Relaxed structures: Mn2FeGa

Films of Mn2FeGa with (110) faces were cut to different thicknesses. Each has the bulk's composition, and bare surfaces. The in-plane lattice was held at the bulk's, and all atoms relaxed.

The (110) surface of Mn2FeGa (Fm-3m), 4.1 Å film, spin-polarized, relaxed in PBEsol:
8
Lattice="4.0805 0 0 0 5.7707 0 0 0 15.0402" pbc="T T F"
Ga 2.04 0 6.409
Mn 0 1.486 6.496
Mn 0 4.285 6.496
Fe 2.04 2.885 6.643
Fe 0 0 8.398
Mn 2.04 1.4 8.545
Mn 2.04 4.371 8.545
Ga 0 2.885 8.631

The (110) surface of Mn2FeGa (Fm-3m), 6.1 Å film, spin-polarized, relaxed in PBEsol:
12
Lattice="4.0805 0 0 0 5.7707 0 0 0 17.0805" pbc="T T F"
Ga 2.04 0 6.51
Mn 0 1.477 6.46
Mn 0 4.293 6.46
Fe 2.04 2.885 6.636
Fe 0 0 8.54
Mn 2.04 1.47 8.54
Ga 0 2.885 8.54
Mn 2.04 4.3 8.54
Fe 2.04 2.885 10.444
Ga 2.04 0 10.571
Mn 0 1.477 10.62
Mn 0 4.293 10.62

The (110) surface of Mn2FeGa (Fm-3m), 8.2 Å film, spin-polarized, relaxed in PBEsol:
16
Lattice="4.0805 0 0 0 5.7707 0 0 0 19.1207" pbc="T T F"
Ga 2.04 0 6.499
Mn 0 1.495 6.481
Mn 0 4.275 6.481
Fe 2.04 2.885 6.654
Fe 0 0 8.516
Mn 2.04 1.457 8.552
Ga 0 2.885 8.575
Mn 2.04 4.313 8.552
Ga 2.04 0 10.546
Mn 0 1.428 10.569
Fe 2.04 2.885 10.605
Mn 0 4.343 10.569
Fe 0 0 12.467
Mn 2.04 1.39 12.64
Ga 0 2.885 12.621
Mn 2.04 4.381 12.64
